Relaxed structures: Al3GaP4

One point defect at a time was put into Al3GaP4: P vacancy (site 2 of 4); Al vacancy (site 1 of 3). The perfect cell has 32 atoms. Its lattice was held, and the atoms relaxed.

A neutral P vacancy (site 2 of 4) in Al3GaP4 (Cm), 32-atom cell, relaxed in PBEsol (VASP):
31
Lattice="-3.8569 -6.6725 0 3.8569 -6.6725 0 -3.8569 0.0044 12.6722" pbc="T T T"
Ga 1.928 -5.55 0.004
P -0.026 -8.877 2.308
P -1.928 -5.568 2.31
P 0.026 -2.204 2.308
P 1.928 -5.548 2.369
Al 0.012 -11.108 3.137
Al 1.928 -7.787 3.113
Al -0.012 -4.435 3.137
Al -1.928 -7.764 3.187
P -3.868 -4.423 5.543
P 0.011 -4.423 5.543
P -1.928 -1.104 5.511
P -1.928 -7.792 5.576
Al -1.928 -5.541 6.314
Al -1.928 -12.239 6.366
Ga -3.885 -8.874 6.382
Ga 0.029 -8.874 6.382
P -1.928 -5.547 8.684
P -3.907 -8.861 8.785
P -5.785 -5.605 8.773
P -3.807 -2.188 8.785
Al -3.861 -11.116 9.497
Al -1.928 -7.77 9.482
Al -3.853 -4.443 9.497
Al -5.785 -7.769 9.826
P -3.859 -11.143 11.864
P -1.928 -7.768 11.855
P -3.854 -4.47 11.864
Ga -5.785 -5.73 12.54
Al -3.894 -8.908 12.592
Al -3.819 -2.235 12.592

A neutral Al vacancy (site 1 of 3) in Al3GaP4 (Cm), 32-atom cell, spin-polarized, relaxed in PBEsol (VASP):
31
Lattice="-3.8569 -6.6725 0 3.8569 -6.6725 0 -3.8569 0.0044 12.6722" pbc="T T T"
Al 0 -8.905 0.007
P 0 -2.239 2.341
P 0 -8.897 2.382
P -1.923 -5.561 2.357
P 1.923 -5.561 2.357
Al 0 -11.126 3.162
Al -1.938 -7.79 3.152
Al 1.938 -7.79 3.152
Al 0 -4.451 3.164
P -1.937 -7.778 5.537
P -3.857 -4.438 5.549
P 0 -4.447 5.546
P -1.92 -1.105 5.537
Ga -3.857 -8.897 6.337
Al -1.93 -12.226 6.384
Ga 0 -8.876 6.356
Al -1.927 -5.554 6.384
P -3.857 -8.904 8.702
P -5.756 -5.539 8.748
P -1.958 -5.539 8.748
P -3.857 -2.173 8.704
Al -3.857 -11.121 9.525
Al -5.76 -7.773 9.52
Al -1.954 -7.773 9.52
P -3.857 -4.469 11.757
P -3.857 -11.13 11.894
P -5.783 -7.787 11.887
P -1.93 -7.787 11.887
Ga -5.755 -5.548 12.64
Ga -1.959 -5.548 12.64
Al -3.857 -2.262 12.619
